Monoclinic Ta2Pd3Au4 from first principles

This crystal was built from Hf2Pd3Au4 (C2/m) by replacing Hf by Ta.

We optimised the atoms and lattice with plane-wave r2SCAN in our DFT code, keeping the symmetry. We then ran the hybrid HISS+SOC (our DFT code) on the result. For comparison we relaxed it with the hybrid HSE06 (our DFT code) and PBEsol (our DFT code).

Computing times, on virtual CPUs of a shared AMD EPYC server
Method | k-points | One run
r2SCAN (our DFT code) | 9×9×4 | 1.9 min on 1 CPU
r2SCAN (VASP) | 9×9×4 | not given
PBEsol (our DFT code) | 9×9×4 | 71 s on 1 CPU
r2SCAN-L (VASP) | 9×9×4 | not given
r2SCAN+SOC (our DFT code) | 9×9×4 | 2.3 min on 4 CPUs
HISS+SOC (our DFT code) | 9×9×4 | 6.1 min on 16 CPUs
HSE06 (our DFT code) | 9×9×4 | 3 min on 8 CPUs
One run is the wall time to compute the 9-atom cell from scratch, at fixed geometry with those k-points, plus any analysis of its bands, orbitals and charges, which differs between methods.

HSE06 tends to make a metal's bands too wide and its moments too large, so a GGA is often nearer to measurement. HISS+SOC tends to make a metal's bands too wide and its moments too large, so a GGA is often nearer to measurement. HISS is a doubly range-separated hybrid on PBE, with exact exchange only at middle range. The density of states is a broadened average over interpolated bands, and can be 20% or more from the value at the Fermi level itself.

The crystal is monoclinic (C2/m). Its primitive cell in JSON:
{"lattice_angstrom": [[-1.969, 4.5625, -0.0905], [1.969, 4.5625, -0.0905], [0.0, -2.8889, -8.1153]], "species": ["Pd", "Pd", "Pd", "Ta", "Ta", "Au", "Au", "Au", "Au"], "fractional": [[0.0, 0.0, 0.0], [0.3247, 0.3247, 0.4406], [0.6753, 0.6753, 0.5594], [0.3287, 0.3287, 0.767], [0.6713, 0.6713, 0.233], [0.0009, 0.0009, 0.3321], [0.9991, 0.9991, 0.6679], [0.3337, 0.3337, 0.1117], [0.6663, 0.6663, 0.8883]]}

Formation energy (eV/atom): r2SCAN gives −0.246, HSE06 gives −0.295, PBEsol gives −0.283
Volume per atom (Å³): r2SCAN gives 16.32, HSE06 gives 16.26, PBEsol gives 15.99
Density of states at E_F (states/eV per atom): r2SCAN gives 0.39, HSE06 gives 0.30, PBEsol gives 0.42, HISS+SOC gives 0.30
Highest phonon at Γ (cm⁻¹): PBEsol gives 196

It has no band gap in r2SCAN. It has none in HISS+SOC or HSE06 either.

At 0 K, PBEsol finds no imaginary vibration at the zone centre.